Relaxed structures: Sn3SiGe4

Biaxial strain was applied to Sn3SiGe4 in the (0001) plane. Positive strain is tensile. Indices refer to the conventional cell of the ordered crystal (R3). The atoms and the rest of the lattice relaxed, so that the only stress is the imposed one.

Sn3SiGe4 (R3), relaxed in PBEsol (VASP):
{"group": "R3", "cell": {"a": 10.046, "c": 6.361}, "sites": [["Ge", "3a", 0, 0, 0.258], ["Ge", "9b", 0.0395, 0.2724, 0.254], ["Si", "3a", 0, 0, 0.6406], ["Sn", "9b", 0.0627, 0.7935, 0.7798]]}

Sn3SiGe4 (R3), -1% biaxial strain in the (0001) plane, relaxed in r2SCAN (VASP):
{"group": "R3", "cell": {"a": 10.185, "c": 6.485}, "sites": [["Ge", "3a", 0, 0, 0.2907], ["Ge", "9b", 0.0875, 0.4108, 0.9168], ["Si", "3a", 0, 0, 0.6577], ["Sn", "9b", 0.0426, 0.7823, 0.7671]]}

Sn3SiGe4 (R3), -1% biaxial strain in the (0001) plane, relaxed in PBE (GPAW):
{"group": "R3", "cell": {"a": 10.224, "c": 6.561}, "sites": [["Ge", "3a", 0, 0, 0.2817], ["Ge", "9b", 0.0069, 0.2551, 0.2512], ["Si", "3a", 0, 0, 0.6508], ["Sn", "9b", 0.049, 0.786, 0.7713]]}

Sn3SiGe4 (R3), -1% biaxial strain in the (0001) plane, relaxed in PBEsol (VASP):
{"group": "R3", "cell": {"a": 9.946, "c": 6.393}, "sites": [["Ge", "3a", 0, 0, 0.2559], ["Ge", "9b", 0.045, 0.2766, 0.2544], ["Si", "3a", 0, 0, 0.6364], ["Sn", "9b", 0.0633, 0.6027, 0.4482]]}

Sn3SiGe4 (R3), +1% biaxial strain in the (0001) plane, relaxed in r2SCAN (VASP):
{"group": "R3", "cell": {"a": 10.391, "c": 6.399}, "sites": [["Ge", "3a", 0, 0, 0.2915], ["Ge", "9b", 0.0907, 0.409, 0.9175], ["Si", "3a", 0, 0, 0.6637], ["Sn", "9b", 0.0438, 0.7836, 0.7641]]}

Sn3SiGe4 (R3), +1% biaxial strain in the (0001) plane, relaxed in PBE (GPAW):
{"group": "R3", "cell": {"a": 10.43, "c": 6.48}, "sites": [["Ge", "3a", 0, 0, 0.2846], ["Ge", "9b", 0.0859, 0.4136, 0.919], ["Si", "3a", 0, 0, 0.6583], ["Sn", "9b", 0.0469, 0.7856, 0.7667]]}

Sn3SiGe4 (R3), +1% biaxial strain in the (0001) plane, relaxed in PBEsol (VASP):
{"group": "R3", "cell": {"a": 10.147, "c": 6.338}, "sites": [["Ge", "3a", 0, 0, 0.2617], ["Ge", "9b", 0.0316, 0.2671, 0.2532], ["Si", "3a", 0, 0, 0.6455], ["Sn", "9b", 0.0607, 0.7927, 0.7778]]}

Sn3SiGe4 (R3), +2% biaxial strain in the (0001) plane, relaxed in r2SCAN (VASP):
{"group": "R3", "cell": {"a": 10.494, "c": 6.356}, "sites": [["Ge", "3a", 0, 0, 0.2921], ["Ge", "9b", 0.0921, 0.408, 0.9176], ["Si", "3a", 0, 0, 0.667], ["Sn", "9b", 0.0444, 0.7843, 0.7627]]}

Sn3SiGe4 (R3), +2% biaxial strain in the (0001) plane, relaxed in PBE (GPAW):
{"group": "R3", "cell": {"a": 10.533, "c": 6.435}, "sites": [["Ge", "3a", 0, 0, 0.2852], ["Ge", "9b", 0.0883, 0.4121, 0.9196], ["Si", "3a", 0, 0, 0.6616], ["Sn", "9b", 0.0469, 0.786, 0.7648]]}

Sn3SiGe4 (R3), +2% biaxial strain in the (0001) plane, relaxed in PBEsol (VASP):
{"group": "R3", "cell": {"a": 10.247, "c": 6.332}, "sites": [["Ge", "3a", 0, 0, 0.2675], ["Ge", "9b", 0.0193, 0.2599, 0.2527], ["Si", "3a", 0, 0, 0.6509], ["Sn", "9b", 0.0567, 0.7908, 0.7745]]}

Sn3SiGe4 (R3), +2% biaxial strain in the (0001) plane, other dimensions held, relaxed in r2SCAN (VASP):
{"group": "R3", "cell": {"a": 10.494, "c": 6.441}, "sites": [["Ge", "3a", 0, 0, 0.2944], ["Ge", "9b", 0.0921, 0.4076, 0.9171], ["Si", "3a", 0, 0, 0.6652], ["Sn", "9b", 0.0435, 0.7835, 0.763]]}

Sn3SiGe4 (R3), +2% biaxial strain in the (0001) plane, other dimensions held, relaxed in PBE (GPAW):
{"group": "R3", "cell": {"a": 10.533, "c": 6.523}, "sites": [["Ge", "3a", 0, 0, 0.2891], ["Ge", "9b", 0.0885, 0.4112, 0.9189], ["Si", "3a", 0, 0, 0.6608], ["Sn", "9b", 0.0457, 0.7849, 0.7645]]}

Sn3SiGe4 (R3), +2% biaxial strain in the (0001) plane, other dimensions held, relaxed in PBEsol (VASP):
{"group": "R3", "cell": {"a": 10.247, "c": 6.36}, "sites": [["Ge", "3a", 0, 0, 0.2694], ["Ge", "9b", 0.0167, 0.2588, 0.2529], ["Si", "3a", 0, 0, 0.6508], ["Sn", "9b", 0.0554, 0.79, 0.7737]]}
